Relaxed structures: Mg4PdAg2Sn

In Mg4PdAg2Sn, a fraction x of the Sn atoms was replaced by Si. Every composition used one cell of 16 atoms with 2 of these sites, and the atoms and the lattice relaxed.

Mg4PdAg2Sn (C2/m), relaxed in PBEsol (VASP):
{"group": "C2/m", "cell": {"a": 8.049, "b": 4.681, "c": 8.209, "beta": 108.65}, "sites": [["Ag", "4i", 0.248, 0.5, 0.2442], ["Mg", "4i", 0.1155, 0, 0.347], ["Mg", "4i", 0.1311, 0.5, 0.8929], ["Pd", "2a", 0, 0, 0], ["Sn", "2d", 0, 0.5, 0.5]]}

Mg4PdAg2Si (C2/m), relaxed in PBEsol (VASP):
{"group": "C2/m", "cell": {"a": 7.903, "b": 4.571, "c": 7.994, "beta": 109.15}, "sites": [["Ag", "4i", 0.2479, 0.5, 0.2437], ["Mg", "4i", 0.1223, 0, 0.3666], ["Mg", "4i", 0.127, 0.5, 0.8808], ["Pd", "2a", 0, 0, 0], ["Si", "2d", 0, 0.5, 0.5]]}
